Relaxed structures: Sn2S2SeTe

In a sheet of Sn2S2SeTe, a fraction x of the Sn atoms was replaced by Hf. Every composition used one cell of 12 atoms with 4 of these sites, and the atoms and the in-plane lattice relaxed.

A sheet of Sn2S2SeTe, relaxed in PBE (VASP):
12
Lattice="0 -7.6705 0 6.6814 3.8352 0 0 0 16.2897" pbc="T T F"
S 5.557 -3.835 6.448
S 5.557 0 6.448
S 2.232 -5.753 6.477
S 2.232 -1.918 6.477
Sn 3.351 -3.835 7.924
Sn 6.657 -1.918 7.882
Sn 3.351 0 7.924
Sn 6.657 1.918 7.882
Se 4.478 -1.918 9.501
Se 4.478 1.918 9.501
Te 1.11 -3.835 9.783
Te 1.11 0 9.783

A sheet of HfSn3S4Se2Te2, relaxed in PBE (VASP):
12
Lattice="0 -7.5491 0 6.7479 3.7745 0 0 0 16.3426" pbc="T T F"
S 5.612 -3.729 6.503
S 5.612 -0.045 6.503
S 2.321 -5.662 6.572
S 2.23 -1.887 6.567
Hf 6.678 1.887 7.598
Sn 0.004 -5.662 7.999
Sn 3.366 -3.788 8.065
Sn 3.366 0.014 8.065
Se 4.671 1.887 9.518
Se 4.532 -1.887 9.607
Te 1.048 -3.546 9.855
Te 1.048 -0.228 9.855

A sheet of HfSnS2SeTe, relaxed in PBE (VASP):
12
Lattice="-0.1334 -7.6103 0 6.7296 3.9211 0 0 0 16.3487" pbc="T T F"
S 5.52 -3.67 6.49
S 2.151 -1.844 6.55
S 2.129 -5.635 6.639
S 5.524 0.056 6.575
Hf 3.328 -3.722 7.717
Hf 6.628 1.987 7.664
Sn 6.627 -1.723 8.131
Sn 3.346 0.103 8.181
Se 4.575 2.1 9.502
Se 4.34 -2.021 9.589
Te 1.182 -3.576 9.823
Te 0.958 -0.268 9.879

A sheet of Hf3SnS4Se2Te2, relaxed in PBE (VASP):
12
Lattice="0 -7.5275 0 6.6323 3.7637 0 0 0 16.3548" pbc="T T F"
S 5.543 0 6.487
S 2.203 -5.624 6.635
S 5.502 -3.764 6.566
S 2.203 -1.903 6.635
Hf 6.602 -1.911 7.787
Hf 3.33 0 7.816
Hf 6.602 1.911 7.787
Sn 3.317 -3.764 8.301
Se 4.548 -1.721 9.556
Se 4.548 1.721 9.556
Te 1.134 0 9.774
Te 0.895 -3.764 9.874

A sheet of Hf2S2SeTe, relaxed in PBE (VASP):
12
Lattice="0 -7.5006 0 6.5005 3.7503 0 0 0 16.3609" pbc="T T F"
S 2.151 -5.625 6.597
S 5.433 -3.75 6.573
S 2.151 -1.875 6.597
S 5.433 0 6.573
Hf 3.274 -3.75 7.927
Hf 6.475 -1.875 7.924
Hf 3.274 0 7.927
Hf 6.475 1.875 7.924
Se 4.327 -1.875 9.537
Se 4.327 1.875 9.537
Te 1.093 -3.75 9.845
Te 1.093 0 9.845
